Relaxed structures: Mn2SiGe

Films of Mn2SiGe with (100) faces were cut to different thicknesses. Each has the bulk's composition, and bare surfaces. The in-plane lattice was held at the bulk's, and all atoms relaxed.

The (100) surface of Mn2SiGe (P21), 4.6 Å film, spin-polarized, relaxed in PBE:
8
Lattice="4.6079 0 0 0 4.6136 0 0 0 16.3211" pbc="T T F"
Ge 3.004 3.96 6.495
Mn 3.947 1.649 6.676
Si 1.588 1.882 7.36
Mn 0.677 4.144 7.518
Mn 2.981 0.532 8.803
Si 3.892 2.794 8.961
Mn 1.643 3.026 9.645
Ge 0.7 0.715 9.826

The (100) surface of Mn2SiGe (P21), 9.2 Å film, spin-polarized, relaxed in PBE:
16
Lattice="4.6079 0 0 0 4.6136 0 0 0 20.9304" pbc="T T F"
Ge 2.999 4.012 6.451
Mn 3.979 1.679 6.641
Si 1.597 1.914 7.405
Mn 0.674 4.122 7.528
Mn 2.938 0.583 8.756
Si 3.873 2.805 8.899
Ge 0.708 0.513 9.728
Mn 1.665 2.863 9.805
Mn 3.968 1.875 11.126
Ge 3.012 4.224 11.202
Si 1.569 1.932 12.031
Mn 0.634 4.154 12.175
Mn 2.977 0.615 13.403
Si 3.901 2.824 13.525
Mn 1.675 3.058 14.29
Ge 0.695 0.725 14.479

The (100) surface of Mn2SiGe (P21), 13.8 Å film, spin-polarized, relaxed in PBE:
24
Lattice="4.6079 0 0 0 4.6136 0 0 0 25.5396" pbc="T T F"
Ge 3.004 4.01 6.448
Mn 3.985 1.679 6.638
Si 1.601 1.912 7.399
Mn 0.679 4.12 7.526
Mn 2.94 0.585 8.752
Si 3.869 2.808 8.895
Ge 0.713 0.514 9.726
Mn 1.661 2.862 9.817
Mn 3.988 1.875 11.117
Ge 3.008 4.245 11.189
Si 1.579 1.975 12.059
Mn 0.62 4.146 12.163
Mn 2.924 0.653 13.377
Si 3.883 2.824 13.481
Ge 0.704 0.554 14.35
Mn 1.684 2.924 14.423
Mn 3.965 1.937 15.723
Ge 3.017 4.285 15.814
Si 1.565 1.991 16.644
Mn 0.636 4.214 16.788
Mn 2.983 0.678 18.014
Si 3.905 2.886 18.14
Mn 1.681 3.12 18.902
Ge 0.7 0.789 19.091
